Relaxed structures: SrCaO2

A uniaxial stress strained SrCaO2 along [1-100]. Positive strain is tensile. The atoms and the rest of the lattice relaxed, so that the only stress is the imposed one.

SrCaO2 (P-6m2), -1% uniaxial strain along [1-100], relaxed in PBEsol (VASP):
{"group": "Amm2", "cell": {"a": 5.988, "b": 3.427, "c": 5.851}, "sites": [["Ca", "2b", 0.5, 0, 0.3336], ["O", "4c", 0.2612, 0, 0.6663], ["Sr", "2a", 0, 0, 0.0005]]}

SrCaO2 (P-6m2), +1% uniaxial strain along [1-100], relaxed in PBEsol (VASP):
{"group": "Amm2", "cell": {"a": 5.98, "b": 3.399, "c": 5.969}, "sites": [["Ca", "2b", 0.5, 0, 0.6672], ["O", "4c", 0.261, 0, 0.3329], ["Sr", "2a", 0, 0, 0.0003]]}

SrCaO2 (P-6m2), +2% uniaxial strain along [1-100], relaxed in PBEsol (VASP):
{"group": "Amm2", "cell": {"a": 5.976, "b": 3.386, "c": 6.028}, "sites": [["Ca", "2b", 0.5, 0, 0.6681], ["O", "4c", 0.2609, 0, 0.3324], ["Sr", "2a", 0, 0, 0.0004]]}

SrCaO2 (P-6m2), +2% uniaxial strain along [1-100], other dimensions held, relaxed in PBEsol (VASP):
{"group": "Amm2", "cell": {"a": 5.984, "b": 3.412, "c": 6.028}, "sites": [["Ca", "2b", 0.5, 0, 0.6678], ["O", "4c", 0.2607, 0, 0.3326], ["Sr", "2a", 0, 0, 0.0002]]}
